Relaxed structures: Ca3IrSn3

Films of Ca3IrSn3 were cut with (001) or (110) faces. Each has the bulk's composition, and bare surfaces. Indices refer to the conventional cell of the ordered crystal (C2/m). The in-plane lattice was held at the bulk's, and all atoms relaxed.

Ca3IrSn3 (C2/m), relaxed in PBEsol:
{"group": "C2/m", "cell": {"a": 11.165, "b": 4.554, "c": 15.123, "beta": 108.93}, "sites": [["Ca", "4i", 0.0216, 0, 0.3849], ["Ca", "4i", 0.0989, 0, 0.9186], ["Ca", "4i", 0.2407, 0, 0.2403], ["Ir", "4i", 0.2419, 0.5, 0.3876], ["Sn", "4i", 0.032, 0.5, 0.2395], ["Sn", "4i", 0.1169, 0.5, 0.0772], ["Sn", "4i", 0.1553, 0.5, 0.537]]}

The (001) surface of Ca3IrSn3 (C2/m), 14.3 Å film, relaxed in r2SCAN:
14
Lattice="6.0855 -0.0031 0 -1.7381 4.2615 0 0 0 25.0977" pbc="T T F"
Sn -0.1 2.445 6.359
Ca 2.942 3.685 6.464
Ca 1.459 0.595 8.731
Sn 4.516 1.842 8.774
Ca 2.789 3.623 10.856
Ir -0.141 2.428 10.958
Sn 1.441 0.588 11.99
Sn 4.407 1.798 13.108
Ir 4.251 4.219 14.14
Ca 1.322 3.024 14.241
Sn 1.333 0.544 16.324
Ca 4.39 1.79 16.366
Ca 1.168 2.962 18.633
Sn 4.21 4.202 18.739

The (001) surface of Ca3IrSn3 (C2/m), 14.3 Å film, relaxed in PBEsol:
14
Lattice="6.0287 0.0003 0 -1.7195 4.2164 0 0 0 25.0977" pbc="T T F"
Sn -0.106 2.416 6.414
Ca 2.89 3.638 6.544
Ca 1.421 0.58 8.786
Sn 4.433 1.808 8.801
Ca 2.763 3.586 10.872
Ir -0.141 2.401 10.951
Sn 1.446 0.59 12.012
Sn 4.349 1.774 13.085
Ir 4.217 4.179 14.147
Ca 1.313 2.994 14.226
Sn 1.363 0.556 16.297
Ca 4.374 1.784 16.312
Ca 1.186 2.943 18.554
Sn 4.182 4.165 18.683

The (110) surface of Ca3IrSn3 (C2/m), 8.4 Å film, relaxed in r2SCAN:
28
Lattice="6.0855 0.0102 0 -1.4758 14.5392 0 0 0 21.1836" pbc="T T F"
Ca 3.488 8.207 6.651
Ca 1.358 1.292 7.051
Sn 0.509 7.968 7.622
Ca 0.1 11.206 7.605
Sn 4.349 1.31 7.861
Ir 4.853 6.135 8.089
Sn -0.18 3.759 8.17
Sn 3.141 11.193 8.473
Sn 4.581 13.715 8.907
Ir 4.7 9.093 9.099
Sn 2.895 7.038 9.483
Ca 2.908 3.877 9.6
Ca 1.515 13.855 10.198
Ca -0.12 6.075 10.59
Ca 1.26 9.56 10.594
Ca 5.71 1.791 10.985
Ca 4.317 11.769 11.584
Sn 4.331 8.608 11.7
Ir 2.525 6.553 12.085
Sn 2.644 1.931 12.277
Sn 4.084 4.453 12.71
Sn 1.319 11.877 13.014
Ir 2.372 9.511 13.094
Sn 2.876 14.335 13.323
Ca 1.039 4.43 13.579
Sn 0.631 7.667 13.561
Ca -0.218 14.344 14.133
Ca 3.737 7.438 14.533

The (110) surface of Ca3IrSn3 (C2/m), 8.4 Å film, relaxed in PBEsol:
28
Lattice="6.0287 0.0001 0 -1.486 14.425 0 0 0 21.1836" pbc="T T F"
Ca 3.49 8.109 6.648
Ca 1.34 1.246 7.116
Sn 0.544 7.911 7.631
Ca 0.076 11.118 7.645
Sn 4.299 1.282 7.919
Sn -0.167 3.739 8.144
Ir 4.806 6.092 8.106
Sn 3.085 11.069 8.515
Sn 4.511 13.58 8.971
Ir 4.658 8.992 9.102
Sn 2.831 6.981 9.481
Ca 2.886 3.852 9.563
Ca 1.468 13.718 10.213
Ca -0.12 6.028 10.581
Ca 1.224 9.481 10.602
Ca 5.664 1.79 10.971
Ca 4.246 11.657 11.62
Sn 4.301 8.527 11.703
Ir 2.474 6.517 12.081
Sn 2.621 1.929 12.212
Sn 4.048 4.44 12.669
Sn 1.27 11.769 13.04
Ir 2.326 9.417 13.078
Sn 2.833 14.226 13.265
Ca 1.028 4.391 13.538
Sn 0.559 7.597 13.552
Ca -0.236 14.262 14.068
Ca 3.643 7.399 14.535
